Relaxed structures: YbNi2P2

In YbNi2P2, a fraction x of the P atoms was replaced by As. Every composition used one cell of 10 atoms with 4 of these sites, and the atoms and the lattice relaxed.

YbNi2P2 (Fmmm), relaxed in r2SCAN (our DFT code):
{"group": "Fmmm", "cell": {"a": 5.423, "b": 5.427, "c": 9.32}, "sites": [["Ni", "8f", 0.25, 0.25, 0.25], ["P", "8i", 0, 0, 0.3774], ["Yb", "4a", 0, 0, 0]]}

YbNi2P2 (started in Fmmm), relaxed in PBEsol (our DFT code) (doubtful: it relaxed to a cell whose proportions differ from the given one's by over 8%):
{"group": "I4/mmm", "cell": {"a": 3.8, "c": 9.292}, "sites": [["Ni", "4d", 0, 0.5, 0.25], ["P", "4e", 0, 0, 0.3782], ["Yb", "2a", 0, 0, 0]]}

YbNi2P2 (Fmmm), relaxed in GAM (VASP):
{"group": "Fmmm", "cell": {"a": 5.398, "b": 5.402, "c": 8.99}, "sites": [["Ni", "8f", 0.25, 0.25, 0.25], ["P", "8i", 0, 0, 0.3806], ["Yb", "4a", 0, 0, 0]]}

YbNi2P2 (Fmmm), relaxed in HSE06 (our DFT code):
{"group": "Fmmm", "cell": {"a": 5.479, "b": 5.485, "c": 9.24}, "sites": [["Ni", "8f", 0.25, 0.25, 0.25], ["P", "8i", 0, 0, 0.3768], ["Yb", "4a", 0, 0, 0]]}

YbNi2P2 (Fmmm), relaxed in HISS (our DFT code):
{"group": "Fmmm", "cell": {"a": 5.464, "b": 5.471, "c": 9.164}, "sites": [["Ni", "8f", 0.25, 0.25, 0.25], ["P", "8i", 0, 0, 0.3775], ["Yb", "4a", 0, 0, 0]]}

Yb2Ni4AsP3 (Amm2), relaxed in PBEsol (our DFT code) (doubtful: it relaxed to a cell whose proportions differ from the given one's by over 8%):
{"group": "Amm2", "cell": {"a": 5.467, "b": 5.428, "c": 9.399}, "sites": [["As", "2a", 0, 0, 0.6225], ["Ni", "8f", 0.261, 0.2428, 0.2531], ["P", "2a", 0, 0, 0.3681], ["P", "2b", 0.5, 0, 0.1205], ["P", "2b", 0.5, 0, 0.8783], ["Yb", "2a", 0, 0, 0.9983], ["Yb", "2b", 0.5, 0, 0.5001]]}

Yb2Ni4AsP3 (Amm2), relaxed in GAM (VASP):
{"group": "Amm2", "cell": {"a": 5.543, "b": 5.496, "c": 9.109}, "sites": [["As", "2a", 0, 0, 0.6206], ["Ni", "8f", 0.2655, 0.2384, 0.254], ["P", "2a", 0, 0, 0.3688], ["P", "2b", 0.5, 0, 0.117], ["P", "2b", 0.5, 0, 0.8797], ["Yb", "2a", 0, 0, 0.9975], ["Yb", "2b", 0.5, 0, 0.5005]]}

Yb2Ni4AsP3 (Amm2), relaxed in HSE06 (our DFT code):
{"group": "Amm2", "cell": {"a": 5.564, "b": 5.556, "c": 9.341}, "sites": [["As", "2a", 0, 0, 0.6251], ["Ni", "8f", 0.2617, 0.2389, 0.2527], ["P", "2a", 0, 0, 0.3674], ["P", "2b", 0.5, 0, 0.1216], ["P", "2b", 0.5, 0, 0.8759], ["Yb", "2a", 0, 0, 0.9983], ["Yb", "2b", 0.5, 0, 0.5009]]}

Yb2Ni4AsP3 (Amm2), relaxed in HISS (our DFT code):
{"group": "Amm2", "cell": {"a": 5.547, "b": 5.547, "c": 9.259}, "sites": [["As", "2a", 0, 0, 0.6246], ["Ni", "8f", 0.262, 0.2376, 0.2527], ["P", "2a", 0, 0, 0.3681], ["P", "2b", 0.5, 0, 0.121], ["P", "2b", 0.5, 0, 0.8764], ["Yb", "2a", 0, 0, 0.9984], ["Yb", "2b", 0.5, 0, 0.5009]]}

YbNi2AsP (Fmm2), relaxed in r2SCAN (our DFT code):
{"group": "Fmm2", "cell": {"a": 5.528, "b": 5.537, "c": 9.66}, "sites": [["As", "4a", 0, 0, 0.6209], ["Ni", "8b", 0.25, 0.25, 0.2567], ["P", "4a", 0, 0, 0.3682], ["Yb", "4a", 0, 0, 0.9974]]}

YbNi2AsP (Fmm2), relaxed in PBEsol (our DFT code) (doubtful: it relaxed to a cell whose proportions differ from the given one's by over 8%):
{"group": "Fmm2", "cell": {"a": 5.479, "b": 5.489, "c": 9.609}, "sites": [["As", "4a", 0, 0, 0.62], ["Ni", "8b", 0.25, 0.25, 0.2566], ["P", "4a", 0, 0, 0.3694], ["Yb", "4a", 0, 0, 0.9974]]}

YbNi2AsP (Fmm2), relaxed in GAM (VASP):
{"group": "Fmm2", "cell": {"a": 5.569, "b": 5.576, "c": 9.366}, "sites": [["As", "4a", 0, 0, 0.6168], ["Ni", "8b", 0.25, 0.25, 0.2586], ["P", "4a", 0, 0, 0.3703], ["Yb", "4a", 0, 0, 0.9958]]}

YbNi2AsP (Fmm2), relaxed in HSE06 (our DFT code):
{"group": "Fmm2", "cell": {"a": 5.599, "b": 5.601, "c": 9.53}, "sites": [["As", "4a", 0, 0, 0.6223], ["Ni", "8b", 0.25, 0.25, 0.2559], ["P", "4a", 0, 0, 0.3677], ["Yb", "4a", 0, 0, 0.9982]]}

YbNi2AsP (started in Fmm2), relaxed in HISS (our DFT code):
{"group": "I4mm", "cell": {"a": 3.948, "c": 9.443}, "sites": [["As", "2a", 0, 0, 0.6217], ["Ni", "4b", 0, 0.5, 0.2558], ["P", "2a", 0, 0, 0.3686], ["Yb", "2a", 0, 0, 0.9981]]}

Yb2Ni4As3P (Amm2), relaxed in PBEsol (our DFT code) (doubtful: it relaxed to a cell whose proportions differ from the given one's by over 8%):
{"group": "Amm2", "cell": {"a": 5.591, "b": 5.552, "c": 9.667}, "sites": [["As", "2a", 0, 0, 0.3716], ["As", "2a", 0, 0, 0.6319], ["As", "2b", 0.5, 0, 0.879], ["Ni", "8f", 0.2626, 0.241, 0.2465], ["P", "2b", 0.5, 0, 0.1282], ["Yb", "2a", 0, 0, 0.0015], ["Yb", "2b", 0.5, 0, 0.5018]]}

Yb2Ni4As3P (Amm2), relaxed in GAM (VASP):
{"group": "Amm2", "cell": {"a": 5.751, "b": 5.715, "c": 9.41}, "sites": [["As", "2a", 0, 0, 0.3625], ["As", "2a", 0, 0, 0.6279], ["As", "2b", 0.5, 0, 0.1222], ["Ni", "8f", 0.27, 0.2318, 0.7544], ["P", "2b", 0.5, 0, 0.8763], ["Yb", "2a", 0, 0, 0.997], ["Yb", "2b", 0.5, 0, 0.4967]]}

Yb2Ni4As3P (Amm2), relaxed in HSE06 (our DFT code):
{"group": "Amm2", "cell": {"a": 5.708, "b": 5.698, "c": 9.566}, "sites": [["As", "2a", 0, 0, 0.3641], ["As", "2a", 0, 0, 0.6307], ["As", "2b", 0.5, 0, 0.1254], ["Ni", "8f", 0.2642, 0.2363, 0.7531], ["P", "2b", 0.5, 0, 0.8703], ["Yb", "2a", 0, 0, 0.9991], ["Yb", "2b", 0.5, 0, 0.4979]]}

Yb2Ni4As3P (Amm2), relaxed in HISS (our DFT code):
{"group": "Amm2", "cell": {"a": 5.691, "b": 5.684, "c": 9.476}, "sites": [["As", "2a", 0, 0, 0.3648], ["As", "2a", 0, 0, 0.6305], ["As", "2b", 0.5, 0, 0.125], ["Ni", "8f", 0.2648, 0.2351, 0.753], ["P", "2b", 0.5, 0, 0.871], ["Yb", "2a", 0, 0, 0.9988], ["Yb", "2b", 0.5, 0, 0.4979]]}

YbNi2As2 (Fmmm), relaxed in r2SCAN (our DFT code):
{"group": "Fmmm", "cell": {"a": 5.662, "b": 5.664, "c": 9.908}, "sites": [["As", "8i", 0, 0, 0.3708], ["Ni", "8f", 0.25, 0.25, 0.25], ["Yb", "4a", 0, 0, 0]]}

YbNi2As2 (Fmmm), relaxed in PBEsol (our DFT code) (doubtful: it relaxed to a cell whose proportions differ from the given one's by over 8%):
{"group": "Fmmm", "cell": {"a": 5.613, "b": 5.617, "c": 9.846}, "sites": [["As", "8i", 0, 0, 0.3719], ["Ni", "8f", 0.25, 0.25, 0.25], ["Yb", "4a", 0, 0, 0]]}

YbNi2As2 (Fmmm), relaxed in GAM (VASP):
{"group": "Fmmm", "cell": {"a": 5.78, "b": 5.781, "c": 9.685}, "sites": [["As", "8i", 0, 0, 0.3714], ["Ni", "8f", 0.25, 0.25, 0.25], ["Yb", "4a", 0, 0, 0]]}

YbNi2As2 (Fmmm), relaxed in HSE06 (our DFT code):
{"group": "Fmmm", "cell": {"a": 5.739, "b": 5.749, "c": 9.742}, "sites": [["As", "8i", 0, 0, 0.369], ["Ni", "8f", 0.25, 0.25, 0.25], ["Yb", "4a", 0, 0, 0]]}

YbNi2As2 (Fmmm), relaxed in HISS (our DFT code):
{"group": "Fmmm", "cell": {"a": 5.718, "b": 5.732, "c": 9.653}, "sites": [["As", "8i", 0, 0, 0.3696], ["Ni", "8f", 0.25, 0.25, 0.25], ["Yb", "4a", 0, 0, 0]]}
